Relaxed structures: InGaAsSb

Shear strain was applied to InGaAsSb between [0001] and [1-100]. The strain is the decrease of the right angle between them, in hundredths of a radian. Indices refer to the conventional cell of the ordered crystal (P3m1). Only the atoms relaxed in the strained cells.

InGaAsSb (P3m1), +1.5% shear strain between [0001] and [1-100], relaxed in PBEsol:
{"group": "Cm", "cell": {"a": 7.445, "b": 4.298, "c": 7.087, "beta": 90.86}, "sites": [["As", "2a", 0.3336, 0, 0.8612], ["Ga", "2a", 0.3329, 0, 0.5134], ["In", "2a", 0.1683, 0.5, 0.9874], ["Sb", "2a", 0.1651, 0.5, 0.386]]}

InGaAsSb (P3m1), +3% shear strain between [0001] and [1-100], relaxed in PBEsol:
{"group": "Cm", "cell": {"a": 7.446, "b": 4.298, "c": 7.088, "beta": 91.72}, "sites": [["As", "2a", 0.3338, 0, 0.8612], ["Ga", "2a", 0.3327, 0, 0.5134], ["In", "2a", 0.1698, 0.5, 0.9875], ["Sb", "2a", 0.1637, 0.5, 0.3859]]}

InGaAsSb (P3m1), +4.5% shear strain between [0001] and [1-100], relaxed in PBEsol:
{"group": "Cm", "cell": {"a": 7.447, "b": 4.298, "c": 7.089, "beta": 92.58}, "sites": [["As", "2a", 0.3338, 0, 0.8612], ["Ga", "2a", 0.3325, 0, 0.5134], ["In", "2a", 0.1713, 0.5, 0.9876], ["Sb", "2a", 0.1624, 0.5, 0.3858]]}
